Relaxed structures: TaNbS5

In TaNbS5, every Nb atom was replaced by V or Sb. Each began in the structure of TaNbS5, and the atoms and the lattice relaxed within its symmetry.

TaNbS5 (I4mm), unstable to distortion according to a learned potential, relaxed in r2SCAN (VASP):
{"group": "I4mm", "cell": {"a": 6.479, "c": 11.368}, "sites": [["Nb", "2a", 0, 0, 0.2016], ["S", "2a", 0, 0, 0.0001], ["S", "8c", 0.249, 0.249, 0.7495], ["Ta", "2a", 0, 0, 0.8004]]}

TaVS5 (I4mm), unstable to distortion according to a learned potential, relaxed in r2SCAN (VASP):
{"group": "I4mm", "cell": {"a": 6.297, "c": 11.106}, "sites": [["S", "2a", 0, 0, 0.005], ["S", "8c", 0.2453, 0.2453, 0.2478], ["Ta", "2a", 0, 0, 0.8024], ["V", "2a", 0, 0, 0.2013]]}

TaVS5 (I4mm), held on the lattice of TaNbS5, relaxed in r2SCAN (VASP):
{"group": "I4mm", "cell": {"a": 6.48, "c": 11.367}, "sites": [["S", "2a", 0, 0, 0.0037], ["S", "8c", 0.2463, 0.2463, 0.2481], ["Ta", "2a", 0, 0, 0.8025], ["V", "2a", 0, 0, 0.2012]]}

TaVS5 (I4mm), held on the lattice of TaNbS5, relaxed in PBEsol (VASP):
{"group": "I4mm", "cell": {"a": 6.434, "c": 11.355}, "sites": [["S", "2a", 0, 0, 0.0041], ["S", "8c", 0.2456, 0.2456, 0.2483], ["Ta", "2a", 0, 0, 0.8026], ["V", "2a", 0, 0, 0.2002]]}
